Relaxed structures: ZrAgCu4

In ZrAgCu4, every Cu atom was replaced by Ni, Zn or Au. Each began in the structure of ZrAgCu4, and the atoms and the lattice relaxed within its symmetry.

ZrAgCu4 (F-43m), relaxed in vdW-DF3-opt2 (Quantum ESPRESSO):
{"group": "F-43m", "cell": {"a": 6.925}, "sites": [["Ag", "4c", 0.25, 0.25, 0.25], ["Cu", "16e", 0.1245, 0.1245, 0.6245], ["Zr", "4a", 0, 0, 0]]}

ZrAgCu4 (F-43m), relaxed in LDA (VASP):
{"group": "F-43m", "cell": {"a": 6.827}, "sites": [["Ag", "4c", 0.25, 0.25, 0.25], ["Cu", "16e", 0.1245, 0.1245, 0.6245], ["Zr", "4a", 0, 0, 0]]}

ZrAgCu4 (F-43m), relaxed in HSE06 (our DFT code):
{"group": "F-43m", "cell": {"a": 6.991}, "sites": [["Ag", "4c", 0.25, 0.25, 0.25], ["Cu", "16e", 0.1245, 0.1245, 0.6245], ["Zr", "4a", 0, 0, 0]]}

ZrAgCu4 (F-43m), relaxed in vdW-DF-C09 (SIESTA):
{"group": "F-43m", "cell": {"a": 6.892}, "sites": [["Ag", "4c", 0.25, 0.25, 0.25], ["Cu", "16e", 0.1245, 0.1245, 0.6245], ["Zr", "4a", 0, 0, 0]]}

ZrAgNi4 (F-43m), relaxed in vdW-DF3-opt2 (Quantum ESPRESSO):
{"group": "F-43m", "cell": {"a": 6.782}, "sites": [["Ag", "4c", 0.25, 0.25, 0.25], ["Ni", "16e", 0.1245, 0.1245, 0.6245], ["Zr", "4a", 0, 0, 0]]}

ZrAgNi4 (F-43m), relaxed in LDA (VASP):
{"group": "F-43m", "cell": {"a": 6.679}, "sites": [["Ag", "4c", 0.25, 0.25, 0.25], ["Ni", "16e", 0.1244, 0.1244, 0.6244], ["Zr", "4a", 0, 0, 0]]}

ZrAgNi4 (F-43m), relaxed in vdW-DF-C09 (SIESTA):
{"group": "F-43m", "cell": {"a": 6.757}, "sites": [["Ag", "4c", 0.25, 0.25, 0.25], ["Ni", "16e", 0.1244, 0.1244, 0.6244], ["Zr", "4a", 0, 0, 0]]}

ZrAgZn4 (F-43m), relaxed in PBEsol (our DFT code):
{"group": "F-43m", "cell": {"a": 7.2}, "sites": [["Ag", "4c", 0.25, 0.25, 0.25], ["Zn", "16e", 0.1257, 0.1257, 0.6257], ["Zr", "4a", 0, 0, 0]]}

ZrAgZn4 (F-43m), relaxed in vdW-DF3-opt2 (Quantum ESPRESSO):
{"group": "F-43m", "cell": {"a": 7.237}, "sites": [["Ag", "4c", 0.25, 0.25, 0.25], ["Zn", "16e", 0.1258, 0.1258, 0.6258], ["Zr", "4a", 0, 0, 0]]}

ZrAgZn4 (F-43m), relaxed in LDA (VASP):
{"group": "F-43m", "cell": {"a": 7.123}, "sites": [["Ag", "4c", 0.25, 0.25, 0.25], ["Zn", "16e", 0.1257, 0.1257, 0.6257], ["Zr", "4a", 0, 0, 0]]}

ZrAgZn4 (F-43m), relaxed in HSE06 (our DFT code):
{"group": "F-43m", "cell": {"a": 7.331}, "sites": [["Ag", "4c", 0.25, 0.25, 0.25], ["Zn", "16e", 0.1261, 0.1261, 0.6261], ["Zr", "4a", 0, 0, 0]]}

ZrAgZn4 (F-43m), relaxed in vdW-DF-C09 (SIESTA):
{"group": "F-43m", "cell": {"a": 7.156}, "sites": [["Ag", "4c", 0.25, 0.25, 0.25], ["Zn", "16e", 0.1257, 0.1257, 0.6257], ["Zr", "4a", 0, 0, 0]]}

ZrAgAu4 (F-43m), unstable to distortion according to a learned potential, relaxed in PBEsol (our DFT code):
{"group": "F-43m", "cell": {"a": 7.597}, "sites": [["Ag", "4c", 0.25, 0.25, 0.25], ["Au", "16e", 0.1249, 0.1249, 0.6249], ["Zr", "4a", 0, 0, 0]]}

ZrAgAu4 (F-43m), unstable to distortion according to a learned potential, relaxed in vdW-DF3-opt2 (Quantum ESPRESSO):
{"group": "F-43m", "cell": {"a": 7.659}, "sites": [["Ag", "4c", 0.25, 0.25, 0.25], ["Au", "16e", 0.1249, 0.1249, 0.6249], ["Zr", "4a", 0, 0, 0]]}

ZrAgAu4 (F-43m), unstable to distortion according to a learned potential, relaxed in LDA (VASP):
{"group": "F-43m", "cell": {"a": 7.545}, "sites": [["Ag", "4c", 0.25, 0.25, 0.25], ["Au", "16e", 0.1249, 0.1249, 0.6249], ["Zr", "4a", 0, 0, 0]]}

ZrAgAu4 (F-43m), unstable to distortion according to a learned potential, relaxed in HSE06 (our DFT code):
{"group": "F-43m", "cell": {"a": 7.667}, "sites": [["Ag", "4c", 0.25, 0.25, 0.25], ["Au", "16e", 0.1248, 0.1248, 0.6248], ["Zr", "4a", 0, 0, 0]]}

ZrAgAu4 (F-43m), unstable to distortion according to a learned potential, relaxed in vdW-DF-C09 (SIESTA):
{"group": "F-43m", "cell": {"a": 7.63}, "sites": [["Ag", "4c", 0.25, 0.25, 0.25], ["Au", "16e", 0.1248, 0.1248, 0.6248], ["Zr", "4a", 0, 0, 0]]}

ZrAgAu4 (F-43m), held on the lattice of ZrAgCu4, relaxed in r2SCAN (our DFT code):
{"group": "F-43m", "cell": {"a": 6.934}, "sites": [["Ag", "4c", 0.25, 0.25, 0.25], ["Au", "16e", 0.1249, 0.1249, 0.6249], ["Zr", "4a", 0, 0, 0]]}

ZrAgAu4 (F-43m), held on the lattice of ZrAgCu4, relaxed in PBEsol (our DFT code):
{"group": "F-43m", "cell": {"a": 6.892}, "sites": [["Ag", "4c", 0.25, 0.25, 0.25], ["Au", "16e", 0.125, 0.125, 0.625], ["Zr", "4a", 0, 0, 0]]}

ZrAgAu4 (F-43m), held on the lattice of ZrAgCu4, relaxed in vdW-DF3-opt2 (Quantum ESPRESSO):
{"group": "F-43m", "cell": {"a": 6.925}, "sites": [["Ag", "4c", 0.25, 0.25, 0.25], ["Au", "16e", 0.125, 0.125, 0.625], ["Zr", "4a", 0, 0, 0]]}

ZrAgAu4 (F-43m), held on the lattice of ZrAgCu4, relaxed in LDA (VASP):
{"group": "F-43m", "cell": {"a": 6.826}, "sites": [["Ag", "4c", 0.25, 0.25, 0.25], ["Au", "16e", 0.125, 0.125, 0.625], ["Zr", "4a", 0, 0, 0]]}

ZrAgAu4 (F-43m), held on the lattice of ZrAgCu4, relaxed in HSE06 (our DFT code):
{"group": "F-43m", "cell": {"a": 6.99}, "sites": [["Ag", "4c", 0.25, 0.25, 0.25], ["Au", "16e", 0.1249, 0.1249, 0.6249], ["Zr", "4a", 0, 0, 0]]}

ZrAgAu4 (F-43m), held on the lattice of ZrAgCu4, relaxed in vdW-DF-C09 (SIESTA):
{"group": "F-43m", "cell": {"a": 6.892}, "sites": [["Ag", "4c", 0.25, 0.25, 0.25], ["Au", "16e", 0.1249, 0.1249, 0.6249], ["Zr", "4a", 0, 0, 0]]}
